Hexagonal Cs3MnFe2F9 from first principles

The starting structure is that of CsFeF3 (P63/mmc), with the Fe on one of its sites replaced by Mn.

Method
VASP relaxed the atoms and the lattice in PBE+U, with PBE PAW potentials (F, Mn_pv, Fe_pv, Cs_sv), a 520 eV cutoff, Gaussian smearing of 0.05 eV, U = 3.9 eV on Mn d, U = 5.3 eV on Fe d and 4×4×2 k-points along the computed cell's own vectors. r2SCAN was run once at that geometry, with no U, from the same starting spins. The spins are collinear and spin–orbit coupling is left out, so no moment has an orbital part. An atom's moment is the part within a sphere round it, so the atoms' moments needn't add up to the cell's. In a test, such moments on V to Ni lay typically 0.2 to 0.4 μB from measured ordered moments. In a test, a search of spin orders like the one below ended with antiparallel spins for three in four known antiferromagnets, and with parallel ones for seven in eight ferromagnets.

Computing times, on virtual CPUs of a shared server
Method | k-points | Work | Runs | Total CPU time
PBE+U (VASP) | 4×4×2 | 1 cell of 30 atoms, relaxed | 7 | 5.5 h
r2SCAN (VASP) | 4×4×2 | 1 cell of 30 atoms, fixed geometry | 1 | 2.2 h
A total includes any relaxation, mostly from another method's geometry, and further runs for band edges, spin states, other properties or references, whose cells and meshes can differ.

The PBE+U formation energy is against the pure elements, each relaxed by the same method but with no U on Mn or Fe. It includes the fitted corrections of Wang et al. (2021) that the Materials Project uses: −0.462 eV for each F, −1.668 eV for each Mn and −2.256 eV for each Fe. In a test on known compounds, such values lay typically 0.05 eV per atom from measured enthalpies, and over 0.18 in one case of ten. It doesn't show whether the crystal is stable against other compounds.

Structure
The crystal is hexagonal (P63/mmc). Its 30-atom cell in fractional coordinates:
a, b, c = 6.31, 6.31, 15.012 Å; α, β, γ = 90°, 90°, 120°
F 0.1668 0.8332 0.5809
F 0.1668 0.3336 0.9191
F 0.6664 0.8332 0.9191
F 0.1668 0.8332 0.9191
F 0.8332 0.1668 0.4191
F 0.3336 0.1668 0.0809
F 0.0443 0.5222 0.75
F 0.5222 0.0443 0.25
F 0.5222 0.4778 0.25
F 0.4778 0.5222 0.75
F 0.4778 0.9557 0.75
F 0.9557 0.4778 0.25
F 0.6664 0.8332 0.5809
F 0.8332 0.6664 0.0809
F 0.8332 0.1668 0.0809
F 0.3336 0.1668 0.4191
F 0.1668 0.3336 0.5809
F 0.8332 0.6664 0.4191
Mn 0 0 0.5
Mn 0 0 0
Fe 0.6667 0.3333 0.1539
Fe 0.3333 0.6667 0.6539
Fe 0.3333 0.6667 0.8461
Fe 0.6667 0.3333 0.3461
Cs 0 0 0.75
Cs 0 0 0.25
Cs 0.6667 0.3333 0.596
Cs 0.3333 0.6667 0.096
Cs 0.3333 0.6667 0.404
Cs 0.6667 0.3333 0.904

Spin moments in μB, in the same order of atoms:
PBE+U: 0.00 0.00 0.00 0.00 0.00 0.00 0.00 0.00 0.00 0.00 0.00 0.00 0.00 0.00 0.00 0.00 0.00 0.00 4.67 −4.67 3.77 −3.77 3.77 −3.77 0.00 0.00 0.00 0.00 0.00 0.00
r2SCAN: −0.01 0.01 0.01 0.01 −0.01 0.01 0.00 0.00 0.00 0.00 0.00 0.00 −0.01 0.01 0.01 −0.01 −0.01 −0.01 4.60 −4.60 3.68 −3.68 3.68 −3.68 0.00 0.00 0.00 0.00 0.00 0.00

Results
Net spin moment of the 30-atom cell: PBE+U gives 0.00 μB, r2SCAN gives 0.00 μB
Formation energy: PBE+U gives −2.850 eV/atom
Volume: PBE+U gives 17.26 Å³ per atom

In PBE+U the state given has antiparallel spins that cancel, and a gap at the computed k-points. Its spins started with sizes of 5 μB on Mn and 5 μB on Fe. The crystal was first relaxed from a start with parallel spins, and two other patterns of signs were then tried at that geometry. The lower lay 11 meV per atom of Fe or Mn below the first state, so it was relaxed in its turn and is the one given. The first had parallel spins, with a net moment of 26.00 μB for this cell. An order that wasn't tried may lie lower. The relaxation kept the symmetry of the atoms and their starting spins. Any distortions of under 0.02 Å were then averaged out.